Relaxed structures: Sc3Al2N5

A uniaxial stress strained Sc3Al2N5 along [0001]. Positive strain is tensile. Indices refer to the conventional cell of the ordered crystal (R-3m). On the cubic axes of the simpler crystal in which Al and Sc aren't told apart, [0001] is of the type <111>. The atoms and the rest of the lattice relaxed, so that the only stress is the imposed one.

Sc3Al2N5 (R-3m), -0.5% uniaxial strain along [0001], relaxed in PBEsol (VASP):
{"group": "R-3m", "cell": {"a": 3.056, "c": 37.15}, "sites": [["Al", "6c", 0, 0, 0.3023], ["N", "3a", 0, 0, 0], ["N", "6c", 0, 0, 0.2018], ["N", "6c", 0, 0, 0.3944], ["Sc", "3b", 0, 0, 0.5], ["Sc", "6c", 0, 0, 0.0963]]}

Sc3Al2N5 (R-3m), -1% uniaxial strain along [0001], relaxed in PBEsol (VASP):
{"group": "R-3m", "cell": {"a": 3.059, "c": 36.964}, "sites": [["Al", "6c", 0, 0, 0.3023], ["N", "3a", 0, 0, 0], ["N", "6c", 0, 0, 0.2018], ["N", "6c", 0, 0, 0.3944], ["Sc", "3b", 0, 0, 0.5], ["Sc", "6c", 0, 0, 0.0963]]}

Sc3Al2N5 (R-3m), -1.5% uniaxial strain along [0001], relaxed in PBEsol (VASP):
{"group": "R-3m", "cell": {"a": 3.061, "c": 36.777}, "sites": [["Al", "6c", 0, 0, 0.3023], ["N", "3a", 0, 0, 0], ["N", "6c", 0, 0, 0.2018], ["N", "6c", 0, 0, 0.3944], ["Sc", "3b", 0, 0, 0.5], ["Sc", "6c", 0, 0, 0.0963]]}

Sc3Al2N5 (R-3m), -1.5% uniaxial strain along [0001], other dimensions held, relaxed in PBEsol (VASP):
{"group": "R-3m", "cell": {"a": 3.053, "c": 36.777}, "sites": [["Al", "6c", 0, 0, 0.3023], ["N", "3a", 0, 0, 0], ["N", "6c", 0, 0, 0.2019], ["N", "6c", 0, 0, 0.3944], ["Sc", "3b", 0, 0, 0.5], ["Sc", "6c", 0, 0, 0.0962]]}
